Computed properties of Sn2PbGe3Si4 (Pm)

Sn2PbGe3Si4 was modelled from Sn3Ge3Si4 (R3m; itself made from Si by substitution) by replacing 33.3% of the Sn by Pb in an ordered pattern.

Structure relaxed by PBE in the program VASP. Relaxed separately: the machine-learned potential PET-MAD-S 1.6.

Computing times, on virtual CPUs of a shared server
Method | k-points | One run
PBE (VASP) | 5×3×1 | 5.8 min on 4 CPUs
TPSS (VASP) | 5×3×1 | 9.1 min on 1 CPU
HSE06 (VASP) | 3×2×1 | 5.4 min on 2 CPUs
PET-MAD-S 1.6 | n/a | under 1 s on 1 CPU
One run is the wall time to compute the 20-atom cell from scratch, at fixed geometry with those k-points, plus any analysis of its bands, orbitals and charges, which differs between methods.

The crystal is monoclinic (Pm). Its primitive cell in POSCAR format:
Sn2PbGe3Si4
1.0
-2.116 -3.6651 0
6.3037 -3.6395 0.0134
-2.0738 1.1973 17.1732
Si Ge Sn Pb
8 6 4 2
Direct
0 0.9511 0.8536
0.5 0.4495 0.8478
0 0.1484 0.4491
0.5 0.6503 0.4499
0 0.0994 0.3127
0.5 0.6097 0.3128
0.5 0.8503 0.0581
0 0.354 0.0562
0.5 0.05 0.6349
0 0.5397 0.6346
0.5 0.9973 0.4907
0 0.4955 0.4898
0 0.7001 0.1004
0.5 0.1986 0.0954
0 0.3042 0.9029
0.5 0.7991 0.9049
0.5 0.4 0.6952
0 0.7517 0.2575
0 0.8983 0.6977
0.5 0.2527 0.2558

At 0 K, PET-MAD-S 1.6 finds no imaginary vibration in a supercell of 40 atoms. In PBE it is unstable against its elements.

Formation energy (eV/atom): PBE gives 0.189, PET-MAD-S 1.6 gives 0.177
Volume per atom (Å³): PBE gives 26.46, PET-MAD-S 1.6 gives 25.81
Bulk modulus (GPa): PET-MAD-S 1.6 gives 60

It has no band gap in PBE.